Relaxed structures: SiSn

In SiSn, every Sn atom was replaced by C or Ge. Each began in the structure of SiSn, and the atoms and the lattice relaxed within its symmetry.

SiC (Amm2), unstable to distortion according to a learned potential, relaxed in PBE:
{"group": "Amm2", "cell": {"a": 2.96, "b": 6.515, "c": 9.185}, "sites": [["C", "2a", 0, 0, 0.8571], ["C", "2b", 0.5, 0, 0.7493], ["C", "4e", 0.5, 0.2175, 0.6393], ["Si", "2a", 0, 0, 0.3823], ["Si", "2b", 0.5, 0, 0.2019], ["Si", "4d", 0, 0.2255, 0.0154]]}

SiGe (Amm2), relaxed in PBE:
{"group": "Amm2", "cell": {"a": 3.962, "b": 7.923, "c": 11.203}, "sites": [["Ge", "2a", 0, 0, 0.8783], ["Ge", "2b", 0.5, 0, 0.7499], ["Ge", "4e", 0.5, 0.2466, 0.1234], ["Si", "2a", 0, 0, 0.3749], ["Si", "2b", 0.5, 0, 0.253], ["Si", "4d", 0, 0.2468, 0.4986]]}

SiGe (Amm2), held on the lattice of SiSn, relaxed in PBE:
{"group": "Amm2", "cell": {"a": 4.275, "b": 8.579, "c": 12.185}, "sites": [["Ge", "2a", 0, 0, 0.8781], ["Ge", "2b", 0.5, 0, 0.7502], ["Ge", "4e", 0.5, 0.2475, 0.1233], ["Si", "2a", 0, 0, 0.3754], ["Si", "2b", 0.5, 0, 0.2531], ["Si", "4d", 0, 0.2471, 0.4983]]}
